Relaxed structures: SbNa3

Films of SbNa3 with (110) faces were cut to different thicknesses. Each has the bulk's composition, and bare surfaces. The in-plane lattice was held at the bulk's, and all atoms relaxed.

The (110) surface of SbNa3 (Fm-3m), 5.3 Å film, relaxed in r2SCAN (VASP):
8
Lattice="5.2613 0 0 0 7.4406 0 0 0 15.6663" pbc="T T F"
Na 0 2.076 6.307
Na 0 5.364 6.307
Na 2.631 0 6.82
Sb 2.631 3.72 6.909
Sb 0 0 8.757
Na 0 3.72 8.846
Na 2.631 1.644 9.359
Na 2.631 5.796 9.359

The (110) surface of SbNa3 (Fm-3m), 5.3 Å film, relaxed in PBE (VASP):
8
Lattice="5.3181 0 0 0 7.521 0 0 0 15.6663" pbc="T T F"
Na 0 2.084 6.299
Na 0 5.437 6.299
Na 2.659 0 6.797
Sb 2.659 3.76 6.898
Sb 0 0 8.768
Na 0 3.76 8.87
Na 2.659 1.677 9.367
Na 2.659 5.844 9.367

The (110) surface of SbNa3 (Fm-3m), 8.0 Å film, relaxed in r2SCAN (VASP):
12
Lattice="5.2613 0 0 0 7.4406 0 0 0 18.3325" pbc="T T F"
Na 0 2.143 6.277
Na 0 5.298 6.277
Sb 2.631 3.72 6.569
Na 2.631 0 6.933
Sb 0 0 9.166
Na 2.631 2.018 9.166
Na 0 3.72 9.166
Na 2.631 5.422 9.166
Na 2.631 0 11.399
Sb 2.631 3.72 11.764
Na 0 2.143 12.055
Na 0 5.298 12.055

The (110) surface of SbNa3 (Fm-3m), 8.0 Å film, relaxed in PBE (VASP):
12
Lattice="5.3181 0 0 0 7.521 0 0 0 18.3325" pbc="T T F"
Na 0 2.146 6.28
Na 0 5.375 6.28
Sb 2.659 3.76 6.538
Na 2.659 0 6.863
Sb 0 0 9.166
Na 2.659 2.03 9.166
Na 0 3.76 9.166
Na 2.659 5.491 9.166
Na 2.659 0 11.469
Sb 2.659 3.76 11.794
Na 0 2.146 12.053
Na 0 5.375 12.053

The (110) surface of SbNa3 (Fm-3m), 10.7 Å film, relaxed in r2SCAN (VASP):
16
Lattice="5.2613 0 0 0 7.4406 0 0 0 20.9988" pbc="T T F"
Na 0 2.084 6.202
Na 0 5.356 6.202
Sb 2.631 3.72 6.715
Na 2.631 0 6.953
Na 0 3.72 8.804
Sb 0 0 8.905
Na 2.631 1.898 9.338
Na 2.631 5.543 9.338
Na 0 1.823 11.661
Na 0 5.618 11.661
Sb 2.631 3.72 12.094
Na 2.631 0 12.195
Na 0 3.72 14.046
Sb 0 0 14.284
Na 2.631 1.636 14.796
Na 2.631 5.805 14.796

The (110) surface of SbNa3 (Fm-3m), 10.7 Å film, relaxed in PBE (VASP):
16
Lattice="5.3181 0 0 0 7.521 0 0 0 20.9988" pbc="T T F"
Na 0 2.095 6.164
Na 0 5.426 6.164
Sb 2.659 3.76 6.68
Na 2.659 0 6.907
Na 0 3.76 8.781
Sb 0 0 8.871
Na 2.659 1.926 9.343
Na 2.659 5.595 9.343
Na 0 1.835 11.656
Na 0 5.686 11.656
Sb 2.659 3.76 12.128
Na 2.659 0 12.218
Na 0 3.76 14.092
Sb 0 0 14.319
Na 2.659 1.665 14.835
Na 2.659 5.856 14.835
